Relaxed structures: MnFePtNi5

In MnFePtNi5, one Pt atom in 4 (next to 4 Mn, 6 Ni and 2 Pt) was replaced by Cu or Au. All runs used one cell of 32 atoms, in which the atoms and the lattice relaxed.

MnFePtNi5 (Pmm2), spin-polarized, relaxed in PBE:
{"group": "Pmm2", "cell": {"a": 3.643, "b": 7.215, "c": 7.281}, "sites": [["Fe", "2g", 0, 0.257, 0.9944], ["Mn", "2g", 0, 0.2633, 0.5035], ["Ni", "1a", 0, 0, 0.7639], ["Ni", "1b", 0, 0.5, 0.2428], ["Ni", "1b", 0, 0.5, 0.756], ["Ni", "1c", 0.5, 0, 0.9912], ["Ni", "1d", 0.5, 0.5, 0.5004], ["Ni", "1d", 0.5, 0.5, 0.9992], ["Ni", "2h", 0.5, 0.2564, 0.7592], ["Ni", "2h", 0.5, 0.2598, 0.2421], ["Pt", "1a", 0, 0, 0.2366], ["Pt", "1c", 0.5, 0, 0.5113]]}

MnFePtNi5 (Pmm2), spin-polarized, relaxed in r2SCAN:
{"group": "Pmm2", "cell": {"a": 3.626, "b": 7.166, "c": 7.221}, "sites": [["Fe", "2g", 0, 0.2574, 0.9942], ["Mn", "2g", 0, 0.2636, 0.5037], ["Ni", "1a", 0, 0, 0.7648], ["Ni", "1b", 0, 0.5, 0.2416], ["Ni", "1b", 0, 0.5, 0.757], ["Ni", "1c", 0.5, 0, 0.9913], ["Ni", "1d", 0.5, 0.5, 0.5001], ["Ni", "1d", 0.5, 0.5, 0.9993], ["Ni", "2h", 0.5, 0.2561, 0.7602], ["Ni", "2h", 0.5, 0.2596, 0.2411], ["Pt", "1a", 0, 0, 0.2356], ["Pt", "1c", 0.5, 0, 0.5116]]}

Cu substituting for Pt (next to 4 Mn, 6 Ni and 2 Pt) in MnFePtNi5 (Pmm2), 1 in 4, spin-polarized, relaxed in PBE:
{"group": "Fmm2", "cell": {"a": 7.249, "b": 14.458, "c": 14.454}, "sites": [["Cu", "4a", 0, 0, 0.5051], ["Fe", "16e", 0.2497, 0.1282, 0.7472], ["Mn", "16e", 0.2469, 0.1306, 0.5019], ["Ni", "4a", 0, 0, 0.2451], ["Ni", "4a", 0, 0, 0.7466], ["Ni", "8b", 0.25, 0.25, 0.1277], ["Ni", "8b", 0.25, 0.25, 0.3716], ["Ni", "8c", 0, 0.1268, 0.6283], ["Ni", "8c", 0, 0.1282, 0.1294], ["Ni", "8c", 0, 0.1293, 0.8716], ["Ni", "8c", 0, 0.1304, 0.371], ["Ni", "8c", 0, 0.2494, 0.7493], ["Ni", "8c", 0, 0.2499, 0.0002], ["Ni", "8d", 0.2459, 0, 0.6301], ["Pt", "4a", 0, 0, 0.0059], ["Pt", "8d", 0.2446, 0, 0.371]]}

Cu substituting for Pt (next to 4 Mn, 6 Ni and 2 Pt) in MnFePtNi5 (Pmm2), 1 in 4, spin-polarized, relaxed in r2SCAN:
{"group": "Fmm2", "cell": {"a": 7.201, "b": 14.362, "c": 14.338}, "sites": [["Cu", "4a", 0, 0, 0.9948], ["Fe", "16e", 0.2497, 0.1283, 0.7529], ["Mn", "16e", 0.2466, 0.1308, 0.9979], ["Ni", "4a", 0, 0, 0.2552], ["Ni", "4a", 0, 0, 0.7531], ["Ni", "8b", 0.25, 0.25, 0.129], ["Ni", "8b", 0.25, 0.25, 0.3717], ["Ni", "8c", 0, 0.1266, 0.8711], ["Ni", "8c", 0, 0.1282, 0.3701], ["Ni", "8c", 0, 0.1293, 0.6289], ["Ni", "8c", 0, 0.1304, 0.1299], ["Ni", "8c", 0, 0.2494, 0.7507], ["Ni", "8c", 0, 0.2498, 0.4999], ["Ni", "8d", 0.2455, 0, 0.8695], ["Pt", "4a", 0, 0, 0.4938], ["Pt", "8d", 0.2443, 0, 0.1294]]}

Au substituting for Pt (next to 4 Mn, 6 Ni and 2 Pt) in MnFePtNi5 (Pmm2), 1 in 4, spin-polarized, relaxed in PBE:
{"group": "Fmm2", "cell": {"a": 7.307, "b": 14.491, "c": 14.551}, "sites": [["Au", "4a", 0, 0, 0.4935], ["Fe", "16e", 0.25, 0.1287, 0.7528], ["Mn", "16e", 0.2461, 0.1331, 0.9986], ["Ni", "4a", 0, 0, 0.2551], ["Ni", "4a", 0, 0, 0.7536], ["Ni", "8b", 0.25, 0.25, 0.1291], ["Ni", "8b", 0.25, 0.25, 0.3717], ["Ni", "8c", 0, 0.1283, 0.8701], ["Ni", "8c", 0, 0.1293, 0.3694], ["Ni", "8c", 0, 0.1302, 0.1292], ["Ni", "8c", 0, 0.1302, 0.63], ["Ni", "8c", 0, 0.2486, 0.4999], ["Ni", "8c", 0, 0.2499, 0.7504], ["Ni", "8d", 0.2478, 0, 0.867], ["Pt", "4a", 0, 0, 0.9942], ["Pt", "8d", 0.2485, 0, 0.1322]]}

Au substituting for Pt (next to 4 Mn, 6 Ni and 2 Pt) in MnFePtNi5 (Pmm2), 1 in 4, spin-polarized, relaxed in r2SCAN:
{"group": "Fmm2", "cell": {"a": 7.261, "b": 14.395, "c": 14.44}, "sites": [["Au", "4a", 0, 0, 0.0066], ["Fe", "16e", 0.2499, 0.1289, 0.7471], ["Mn", "16e", 0.2463, 0.1332, 0.5015], ["Ni", "4a", 0, 0, 0.2453], ["Ni", "4a", 0, 0, 0.7462], ["Ni", "8b", 0.25, 0.25, 0.1288], ["Ni", "8b", 0.25, 0.25, 0.3703], ["Ni", "8c", 0, 0.1282, 0.6305], ["Ni", "8c", 0, 0.129, 0.131], ["Ni", "8c", 0, 0.1301, 0.3702], ["Ni", "8c", 0, 0.1301, 0.8695], ["Ni", "8c", 0, 0.2488, 0], ["Ni", "8c", 0, 0.2499, 0.7496], ["Ni", "8d", 0.2482, 0, 0.6333], ["Pt", "4a", 0, 0, 0.506], ["Pt", "8d", 0.2489, 0, 0.3674]]}
